Crystal record: V2ZnCu (P4mm)

V2ZnCu was built from V2AuCu (P4mm) by replacing Au by Zn.

r2SCAN: meta-GGA DFT (our DFT code), gave the structure
PBEsol: plane-wave DFT (our DFT code), relaxed for itself

Computing times, on virtual CPUs of a shared AMD EPYC server
Method | k-points | One run
r2SCAN (our DFT code) | 12×12×6 | 41 s on 1 CPU
PBEsol (our DFT code) | 12×12×6 | 28 s on 1 CPU
MS2 (GPAW) | 12×12×6 | not given
HSE06 (our DFT code) | 10×10×5 | 66 s on 2 CPUs
RPA@r2SCAN (VASP) | n/a | not given
One run is the wall time to compute the 4-atom cell from scratch, at fixed geometry with those k-points, plus any analysis of its bands, orbitals and charges, which differs between methods. The RPA's time for a cell covers about twenty starts of its program, on the primitive cell and several k-meshes, which count as one run.

The plasma energy is the unscreened one, from the bands' slopes on the Fermi surface, which was sampled on a fine grid of its own, and not on the k-mesh. It is not the plasmon's energy, which is shifted by transitions between bands. Among metals that have been measured, Drude fits to optical data mostly come within 10% of such values for simple and noble metals. They are up to about 40% lower for transition metals and their compounds, and lower still for strongly correlated ones. The mean over directions is a root mean square, and can be far from the value in any one direction: here the values in the basal plane and along c differ by a factor of up to 2.0. The resistivity is only the part that phonons cause in a perfect, ordered crystal, by the Boltzmann equation with harmonic phonons and no thermal expansion. In tests, half of 74 compounds measured 1.1 to 2 times r2SCAN's value, or 1.2 to 2.1 times PBEsol's, in part from their defects. A quarter measured more, carbides often several times as much, and a few about a third less than was computed. With a mean free path under about 3 nm a real metal's resistivity begins to saturate. That is left out, and may be why PBEsol puts titanium's and vanadium's about 25% high. The mean over directions is the inverse of the mean conductivity, and is near a polycrystal's value. A review of the runs doubts the resistivity from phonons at 300 K (mean over directions) from PBEsol (our DFT code), as the k-mesh, or the interpolation on it, may be too coarse.

Property | r2SCAN | PBEsol
Formation energy (eV/atom) | 0.069 | 0.078
Volume per atom (Å³) | 13.09 | 12.87
Resistivity from phonons at 300 K (mean over directions), in μΩ cm | n/a | 37.7
Drude plasma energy (mean over directions), in eV | 5.07 | 5.00

It has no band gap in r2SCAN, and the states at the Fermi level are mainly V d. It has none in HSE06 either.

At 0 K, r2SCAN finds an imaginary vibration in a supercell of 128 atoms, which may only come from too few k-points, though PBEsol finds no imaginary vibration in a supercell of 128 atoms. In r2SCAN it is unstable against its elements. The RPA's numerical error is about 5 meV per atom in a crystal with a clear gap and 15 in one without, or at times three times that, so it doesn't resolve smaller differences. In RPA@r2SCAN (VASP), at the r2SCAN geometry, this crystal's formation energy from the elements is 0.069 eV/atom.

The crystal is tetragonal (P4mm). Its primitive cell in extended XYZ format, in Å:
4
Lattice="3.0547 0 0 0 3.0547 0 0 0 5.612" pbc="T T T"
V 0 0 5.561
V 1.527 1.527 1.161
Cu 0 0 2.691
Zn 1.527 1.527 4.003